Relaxed structures: Cd7Se3Te4

In Cd7Se3Te4, one Se atom in 9 (site 1 of 3) was replaced by As or Sb. All runs used one cell of 42 atoms, in which the atoms and the lattice relaxed.

Cd7Se3Te4 (R3m), relaxed in HSE06:
{"group": "R3m", "cell": {"a": 4.515, "c": 77.418}, "sites": [["Cd", "3a", 0, 0, 0.1428], ["Cd", "3a", 0, 0, 0.2873], ["Cd", "3a", 0, 0, 0.4318], ["Cd", "3a", 0, 0, 0.5707], ["Cd", "3a", 0, 0, 0.7152], ["Cd", "3a", 0, 0, 0.8539], ["Cd", "3a", 0, 0, 0.9984], ["Se", "3a", 0, 0, 0.1772], ["Se", "3a", 0, 0, 0.3217], ["Se", "3a", 0, 0, 0.4661], ["Te", "3a", 0, 0, 0.0351], ["Te", "3a", 0, 0, 0.6073], ["Te", "3a", 0, 0, 0.7517], ["Te", "3a", 0, 0, 0.8906]]}

As substituting for Se (site 1 of 3) in Cd7Se3Te4 (R3m), 1 in 9, spin-polarized, relaxed in r2SCAN:
42
Lattice="0 7.7938 0.0133 -6.7495 3.8969 0.0067 0 -2.5539 25.804" pbc="T T T"
Cd 0 0.006 0.119
Cd -2.248 3.9 0.127
Cd -4.502 7.797 0.134
Se -2.251 1.301 0.905
Se -4.499 5.198 0.911
Se 0 5.201 0.914
Cd -2.252 1.304 3.556
Cd -4.498 5.201 3.562
Cd 0 5.205 3.565
Te -4.499 2.603 4.616
Te 0 2.602 4.607
Te -2.25 6.5 4.623
Cd -4.5 2.609 7.449
Cd 0 2.608 7.437
Cd -2.25 6.506 7.456
Te 0 0.011 8.49
Te -2.246 3.904 8.493
Te -4.503 7.801 8.5
Cd 0 0.025 11.366
Cd -2.235 3.899 11.369
Cd -4.514 7.796 11.375
Se -2.265 1.3 12.087
Se -4.484 5.197 12.093
Se 0 5.218 12.104
Cd -2.178 1.36 14.797
Cd 0 5.144 14.821
Cd -4.571 5.257 14.804
Se -4.499 2.618 15.492
As 0 2.613 15.509
Se -2.251 6.515 15.498
Cd -4.497 2.637 18.117
Cd 0 2.657 18.08
Cd -2.252 6.534 18.123
Te 0 0.044 19.209
Te -2.252 3.937 19.233
Te -4.497 7.834 19.24
Cd 0 0.039 22.016
Cd -2.258 3.947 22.039
Cd -4.491 7.843 22.045
Te -2.241 1.345 23.099
Te -4.508 5.242 23.105
Te 0 5.237 23.102

As substituting for Se (site 1 of 3) in Cd7Se3Te4 (R3m), 1 in 9, spin-polarized, relaxed in PBEsol:
42
Lattice="0 7.7176 0.0066 -6.6832 3.8588 0.0033 0 -2.5508 25.5582" pbc="T T T"
Cd 0 0.002 0.116
Cd -2.226 3.861 0.12
Cd -4.457 7.719 0.123
Se -2.228 1.287 0.893
Se -4.455 5.146 0.896
Se 0 5.148 0.899
Cd -2.23 1.289 3.52
Cd -4.453 5.147 3.523
Cd 0 5.152 3.526
Te -4.455 2.576 4.571
Te 0 2.575 4.562
Te -2.228 6.435 4.575
Cd -4.455 2.579 7.373
Cd 0 2.579 7.36
Cd -2.228 6.438 7.377
Te 0 0.009 8.405
Te -2.224 3.863 8.406
Te -4.459 7.721 8.41
Cd 0 0.024 11.251
Cd -2.213 3.858 11.252
Cd -4.471 7.716 11.255
Se -2.243 1.284 11.972
Se -4.44 5.143 11.975
Se 0 5.168 11.979
Cd -2.164 1.333 14.662
Cd 0 5.084 14.672
Cd -4.52 5.192 14.665
Se -4.455 2.582 15.343
Se -2.228 6.441 15.347
As 0 2.58 15.357
Cd -4.455 2.589 17.948
Cd 0 2.597 17.907
Cd -2.229 6.448 17.952
Te 0 0.021 19.034
Te -2.226 3.875 19.044
Te -4.457 7.734 19.047
Cd 0 0.012 21.81
Cd -2.237 3.886 21.82
Cd -4.446 7.745 21.823
Te -2.22 1.311 22.874
Te -4.464 5.17 22.877
Te 0 5.16 22.876

As substituting for Se (site 1 of 3) in Cd7Se3Te4 (R3m), 1 in 9, spin-polarized, relaxed in HSE06:
42
Lattice="0 7.7993 0.0031 -6.7489 3.8997 0.0015 0 -2.5899 25.9022" pbc="T T T"
Cd 0 0.005 0.114
Cd -2.249 3.905 0.117
Cd -4.5 7.805 0.118
Se -2.25 1.306 0.911
Se -4.499 5.205 0.913
Se 0 5.206 0.915
Cd -2.251 1.3 3.563
Cd -4.497 5.2 3.565
Cd 0 5.203 3.567
Te -4.499 2.606 4.627
Te 0 2.606 4.62
Te -2.25 6.506 4.629
Cd -4.5 2.59 7.462
Cd 0 2.588 7.451
Cd -2.249 6.49 7.463
Te 0 -0.001 8.51
Te -2.247 3.895 8.508
Te -4.502 7.794 8.51
Cd 0 0.01 11.397
Cd -2.238 3.887 11.393
Cd -4.511 7.786 11.395
Se -2.264 1.287 12.126
Se -4.485 5.187 12.128
Se 0 5.208 12.126
Cd -2.188 1.35 14.845
Cd 0 5.126 14.843
Cd -4.561 5.25 14.846
Se -4.506 2.602 15.565
As 0 2.596 15.58
Se -2.243 6.502 15.567
Cd 0 2.614 18.145
Cd -4.498 2.612 18.195
Cd -2.251 6.512 18.196
Te 0 0.013 19.306
Te -2.248 3.911 19.31
Te -4.501 7.811 19.311
Cd 0 0.009 22.117
Cd -2.257 3.92 22.12
Cd -4.491 7.82 22.121
Te -2.244 1.32 23.186
Te -4.505 5.219 23.187
Te 0 5.211 23.185

Sb substituting for Se (site 1 of 3) in Cd7Se3Te4 (R3m), 1 in 9, spin-polarized, relaxed in r2SCAN:
42
Lattice="0 7.8368 0.009 -6.7855 3.9184 0.0045 0 -2.5825 25.8009" pbc="T T T"
Cd 0 0.003 0.148
Cd -2.259 3.922 0.153
Cd -4.527 7.84 0.158
Se -2.263 1.308 0.904
Se -4.522 5.226 0.909
Se 0 5.23 0.916
Cd -2.266 1.308 3.564
Cd -4.52 5.227 3.569
Cd 0 5.234 3.575
Te -4.523 2.617 4.597
Te 0 2.614 4.581
Te -2.263 6.535 4.602
Cd -4.523 2.619 7.433
Cd 0 2.617 7.41
Cd -2.262 6.538 7.438
Te 0 0.01 8.446
Te -2.255 3.921 8.449
Te -4.53 7.84 8.453
Cd 0 0.025 11.301
Cd -2.243 3.913 11.303
Cd -4.542 7.832 11.307
Se -2.285 1.298 12.033
Se -4.501 5.217 12.038
Se 0 5.252 12.048
Cd -2.3 1.295 14.728
Cd -4.486 5.213 14.733
Cd 0 5.292 14.747
Se -4.521 2.625 15.501
Sb 0 2.623 15.527
Se -2.264 6.544 15.506
Cd -4.522 2.639 18.138
Cd -2.263 6.557 18.142
Cd 0 2.656 18.296
Te 0 -0.002 19.244
Te -2.296 3.965 19.264
Te -4.49 7.884 19.269
Cd 0 0.012 22.064
Cd -2.279 3.958 22.083
Cd -4.506 7.877 22.088
Te -2.246 1.342 23.113
Te 0 5.243 23.115
Te -4.539 5.261 23.118

Sb substituting for Se (site 1 of 3) in Cd7Se3Te4 (R3m), 1 in 9, spin-polarized, relaxed in PBEsol:
42
Lattice="0 7.7573 0.0066 -6.7164 3.8786 0.0033 0 -2.5641 25.5679" pbc="T T T"
Cd 0 0.001 0.143
Cd -2.236 3.881 0.147
Cd -4.481 7.76 0.15
Se -2.24 1.294 0.895
Se -4.476 5.172 0.899
Se 0 5.175 0.907
Cd -2.243 1.294 3.529
Cd -4.473 5.172 3.533
Cd 0 5.18 3.54
Te 0 2.587 4.539
Te -4.476 2.59 4.557
Te -2.24 6.468 4.561
Cd 0 2.591 7.337
Cd -4.477 2.592 7.362
Cd -2.239 6.471 7.366
Te 0 0.011 8.367
Te -2.232 3.881 8.368
Te -4.484 7.76 8.371
Cd 0 0.029 11.196
Cd -2.219 3.875 11.197
Cd -4.498 7.753 11.201
Se -2.262 1.286 11.922
Se -4.454 5.165 11.925
Se 0 5.204 11.931
Cd -2.279 1.279 14.597
Cd -4.437 5.158 14.6
Cd 0 5.233 14.608
Se -4.476 2.596 15.365
Sb 0 2.595 15.389
Se -2.24 6.475 15.369
Cd -4.477 2.602 17.982
Cd -2.24 6.48 17.986
Cd 0 2.612 18.12
Te 0 -0.012 19.081
Te -2.269 3.912 19.093
Te -4.448 7.791 19.096
Cd 0 -0.001 21.867
Cd -2.259 3.91 21.879
Cd -4.458 7.789 21.882
Te -2.222 1.321 22.905
Te -4.494 5.2 22.908
Te 0 5.176 22.907
